Tetragonal SrAu2Zn2 from first principles

SrAu2Zn2 was built from SrAu2Al2 (P4/nmm) by replacing Al by Zn.

Method
We optimised the atoms and lattice with plane-wave r2SCAN, keeping the symmetry. For comparison we relaxed it with the hybrid HSE06 and PBEsol.

Computing times, on virtual CPUs of a shared AMD EPYC server
Method | k-points | One run
r2SCAN | 7×7×3 | 54 s on 1 CPU
PBEsol | 7×7×3 | 30 s on 1 CPU
r2SCAN+SOC | 7×7×3 | 47 s on 2 CPUs
HSE06 | 7×7×3 | 56 s on 6 CPUs
One run is the wall time to compute the 10-atom cell from scratch, at fixed geometry with those k-points, plus any analysis of its bands, orbitals and charges, which differs between methods.

HSE06 tends to make a metal's bands too wide and its moments too large, so a GGA is often nearer to measurement. The density of states is a broadened average over interpolated bands, and can be 20% or more from the value at the Fermi level itself.

Structure
The crystal is tetragonal (P4/nmm). Its primitive cell in JSON:
{"lattice_angstrom": [[4.5278, 0.0, 0.0], [0.0, 4.5278, 0.0], [0.0, 0.0, 10.3672]], "species": ["Zn", "Zn", "Zn", "Zn", "Sr", "Sr", "Au", "Au", "Au", "Au"], "fractional": [[0.0, 0.0, 0.5], [0.5, 0.5, 0.5], [0.5, 0.0, 0.8744], [0.0, 0.5, 0.1256], [0.5, 0.0, 0.2472], [0.0, 0.5, 0.7528], [0.0, 0.0, 0.0], [0.5, 0.5, 0.0], [0.5, 0.0, 0.6279], [0.0, 0.5, 0.3721]]}

Properties
Method | Formation energy (eV/atom) | Volume per atom (Å³) | Bulk modulus (GPa) | Density of states at E_F (states/eV per atom)
r2SCAN | −0.549 | 21.25 | 75 | 0.43
HSE06 | −0.488 | 21.86 | 66 | 0.39
PBEsol | −0.484 | 20.75 | 75 | 0.45

It has no band gap in r2SCAN. It has none in HSE06 either.

Stability
At 0 K, PBEsol finds no imaginary vibration at the zone centre, though the machine-learned potential MACE-MPA-0 finds a vibration that is very soft or unstable.